Crystal record: CdSn3S4 (P4mm)

This crystal was built from CdSn3O4 (P4mm; itself made from SnO by substitution) by replacing O by S.

Structure relaxed by rev-vdW-DF2 in the program VASP. Also run on that structure: r2SCAN+rVV10 (VASP).

Computing times, on virtual CPUs of a shared server
Method | k-points | One run
rev-vdW-DF2 (VASP) | 6×6×7 | 3.1 min on 2 CPUs
r2SCAN+rVV10 (VASP) | 6×6×7 | 3.9 min on 2 CPUs
One run is the wall time to compute the 8-atom cell from scratch, at fixed geometry with those k-points, plus any analysis of its bands, orbitals and charges, which differs between methods.

The cell's proportions changed by 49% as it relaxed. A machine-learned potential finds that this structure, once disturbed, distorts and gains at least 141 meV per atom. The density of states is a broadened average over interpolated bands, and can be 20% or more from the value at the Fermi level itself. The orbitals' densities at the program's own Fermi level add up to more than the rev-vdW-DF2 density of states. Two such values in three are over 10% too low, and some by half. The formation energy's elemental references include the S8 molecule.

The crystal is tetragonal (P4mm). Its primitive cell in extended XYZ format, in Å:
8
Lattice="7.0447 0 0 0 7.0447 0 0 0 4.0006" pbc="T T T"
S 5.309 1.736 3.913
S 5.309 5.309 3.913
S 1.736 5.309 3.913
S 1.736 1.736 3.913
Cd 3.522 3.522 3.379
Sn 0 3.522 1.163
Sn 0 0 2.644
Sn 3.522 0 1.163

Property | Method and value
Band gap (eV) | rev-vdW-DF2 gives 0.00, r2SCAN+rVV10 gives 0.19
Formation energy (eV/atom) | rev-vdW-DF2 gives −0.412
Volume per atom (Å³) | rev-vdW-DF2 gives 24.82
Density of states at E_F (states/eV per atom) | rev-vdW-DF2 gives 0.10

It has no band gap in rev-vdW-DF2. Local-orbital LDA in the program CP2K disagrees on the volume per atom, giving 22.98 Å³.